Relaxed structures: AgAlSTe

In AgAlSTe, a fraction x of the Al atoms was replaced by Ga. Every composition used one cell of 8 atoms with 2 of these sites, and the atoms and the lattice relaxed.

AgAlSTe (Cc), relaxed in optB86b-vdW (VASP):
{"group": "Cc", "cell": {"a": 8.513, "b": 8.546, "c": 6.889, "beta": 125.54}, "sites": [["Ag", "4a", 0.4996, 0.3486, 0.5001], ["Al", "4a", 0.4617, 0.1087, 0.0026], ["S", "4a", 0.364, 0.1013, 0.2494], ["Te", "4a", 0.3396, 0.3682, 0.755]]}

AgAlSTe (Cc), relaxed in BEEF-vdW (VASP):
{"group": "Cc", "cell": {"a": 8.703, "b": 8.747, "c": 6.939, "beta": 125.92}, "sites": [["Ag", "4a", 0.4985, 0.3528, 0.5], ["Al", "4a", 0.462, 0.1076, 0.0023], ["S", "4a", 0.3689, 0.0982, 0.2504], ["Te", "4a", 0.3355, 0.3632, 0.7544]]}

AgAlSTe (Cc), relaxed in r2SCAN+D3(BJ)+SOC (our DFT code):
{"group": "Cc", "cell": {"a": 8.493, "b": 8.53, "c": 6.836, "beta": 125.68}, "sites": [["Ag", "4a", 0, 0.1497, 0], ["Al", "4a", 0.4617, 0.1085, 0.0026], ["S", "4a", 0.3657, 0.1005, 0.2503], ["Te", "4a", 0.3375, 0.3661, 0.7542]]}

AgAlSTe (Cc), relaxed in rev-vdW-DF2 (CP2K):
{"group": "Cc", "cell": {"a": 8.604, "b": 8.653, "c": 6.905, "beta": 125.85}, "sites": [["Ag", "4a", 0.0009, 0.1552, 0.0007], ["Al", "4a", 0.4615, 0.1095, 0.002], ["S", "4a", 0.3644, 0.0983, 0.2479], ["Te", "4a", 0.3381, 0.3678, 0.7565]]}

Ag2AlGaS2Te2 (P1), relaxed in PBEsol (our DFT code):
8
Lattice="4.2132 -4.2211 -0.0124 4.2055 4.2135 0.0043 -3.9792 0.0146 5.6249" pbc="T T T"
Te 0.36 -1.099 1.359
S 4.391 -0.896 1.398
Ga 2.536 -0.935 2.793
Ag 2.234 2.973 2.811
S 2.379 0.904 4.212
Te -1.635 1.108 4.225
Ag 0.213 -2.922 5.603
Al 0.582 0.912 5.614

Ag2AlGaS2Te2 (P1), relaxed in optB86b-vdW (VASP):
8
Lattice="4.2644 -4.2819 -0.0091 4.2575 4.275 0.008 -4.0233 0.0146 5.6178" pbc="T T T"
Te 0.373 -1.115 1.344
S 4.439 -0.877 1.407
Ga 2.561 -0.958 2.792
Ag 2.273 2.993 2.815
S 2.399 0.891 4.223
Te -1.641 1.121 4.214
Ag 0.227 -2.939 5.599
Al 0.587 0.931 5.611

Ag2AlGaS2Te2 (P1), relaxed in BEEF-vdW (VASP):
8
Lattice="4.364 -4.3827 0.0018 4.3537 4.3724 0.0153 -4.1035 0.014 5.6452" pbc="T T T"
Te 0.408 -1.183 1.358
S 4.513 -0.871 1.41
Ga 2.622 -0.974 2.817
Ag 2.327 3.091 2.836
Te -1.633 1.181 4.244
S 2.429 0.892 4.258
Ag 0.259 -3.048 5.639
Al 0.612 0.944 5.648

Ag2AlGaS2Te2 (P1), relaxed in r2SCAN+D3(BJ)+SOC (our DFT code):
8
Lattice="4.2532 -4.2695 -0.004 4.2497 4.266 0.0111 -4.0088 0.0117 5.5569" pbc="T T T"
Te 0.39 -1.132 1.342
S 4.414 -0.867 1.391
Ga 2.56 -0.949 2.766
Ag 2.26 3.002 2.788
S 2.389 0.88 4.176
Te -1.615 1.14 4.17
Ag 0.23 -2.956 5.545
Al 0.592 0.928 5.553

Ag2AlGaS2Te2 (P1), relaxed in HSE06 (VASP):
8
Lattice="4.2931 -4.3031 0.0023 4.2869 4.2969 0.0167 -4.0374 0.0127 5.589" pbc="T T T"
Te 0.407 -1.167 1.364
S 4.438 -0.876 1.394
Ga 2.588 -0.946 2.79
Ag 2.283 3.063 2.807
S 2.401 0.89 4.202
Te -1.609 1.172 4.203
Ag 0.25 -3.024 5.585
Al 0.603 0.929 5.59

Ag2AlGaS2Te2 (P1), relaxed in rev-vdW-DF2 (CP2K):
8
Lattice="4.3098 -4.3361 -0.0055 4.3029 4.3293 0.0089 -4.063 0.013 5.6265" pbc="T T T"
Te 0.391 -1.13 1.338
S 4.485 -0.861 1.413
Ga 2.597 -0.979 2.807
Ag 2.284 2.991 2.813
S 2.416 0.883 4.247
Te -1.638 1.127 4.216
Ag 0.224 -2.943 5.605
Al 0.594 0.953 5.627

AgGaSTe (Cc), relaxed in BEEF-vdW (VASP):
{"group": "Cc", "cell": {"a": 8.726, "b": 8.761, "c": 7.019, "beta": 125.79}, "sites": [["Ag", "4a", 0.4998, 0.3497, 0.5021], ["Ga", "4a", 0.4625, 0.1103, 0.001], ["S", "4a", 0.3644, 0.1025, 0.2496], ["Te", "4a", 0.3382, 0.3673, 0.7544]]}

AgGaSTe (Cc), relaxed in r2SCAN+D3(BJ)+SOC (our DFT code):
{"group": "Cc", "cell": {"a": 8.508, "b": 8.542, "c": 6.867, "beta": 125.78}, "sites": [["Ag", "4a", 0.0005, 0.1518, 0.0016], ["Ga", "4a", 0.4625, 0.1107, 0.0016], ["S", "4a", 0.3627, 0.1033, 0.2493], ["Te", "4a", 0.3392, 0.3685, 0.7546]]}
